Computed properties of B5P3NSb (R3m)

B5P3NSb was built from B5P3AsSb (R3m; itself made from BP by substitution) by replacing As by N.

How was it computed?
r2SCAN: meta-GGA DFT (our DFT code), gave the structure
PET-OMat-S: machine-learned potential, relaxed for itself

Computing times, on virtual CPUs of a shared Intel Xeon server
Method | k-points | One run
r2SCAN (our DFT code) | 11×11×11 | 4.9 min on 2 CPUs
r2SCAN (VASP) | 11×11×11 | not given
OFR2 (VASP) | 11×11×11 | not given
r2SCAN+SOC (our DFT code) | 11×11×11 | 8.2 min on 2 CPUs
HSE06 (our DFT code) | 10×10×10 | 3.3 min on 12 CPUs
PET-OMat-S | n/a | 1.4 s on 1 CPU
One run is the wall time to compute the 10-atom cell from scratch, at fixed geometry with those k-points, plus any analysis of its bands, orbitals and charges, which differs between methods.

A machine-learned potential finds that this structure, once disturbed, distorts and gains at least 162 meV per atom. The formation energy's elemental references include orthorhombic P. The density of states is a broadened average over interpolated bands, and can be 20% or more from the value at the Fermi level itself.

Where are the atoms?
The crystal is trigonal (R3m). Its primitive cell in POSCAR format:
B5P3NSb
1.0
2.7925 0 1.6122
0 0 3.2244
-0.9308 -13.1498 -1.6122
B P N Sb
5 3 1 1
Direct
0.0109 0.0109 0.0328
0.5953 0.5953 0.786
0.1971 0.1971 0.5913
0.7975 0.7975 0.3925
0.3968 0.3968 0.1903
0.547 0.547 0.6409
0.1473 0.1473 0.442
0.7477 0.7477 0.2432
0.3568 0.3568 0.0704
0.9536 0.9536 0.8607

What does the calculation predict?
Formation energy (eV/atom): r2SCAN gives 0.009, PET-OMat-S gives 0.038
Volume per atom (Å³): r2SCAN gives 11.84, PET-OMat-S gives 11.91
Density of states at E_F (states/eV per atom): r2SCAN gives 0.05

It has no band gap in r2SCAN. It has none in HSE06 either.

What is known of its stability?
At 0 K, PET-OMat-S finds it unstable against strain.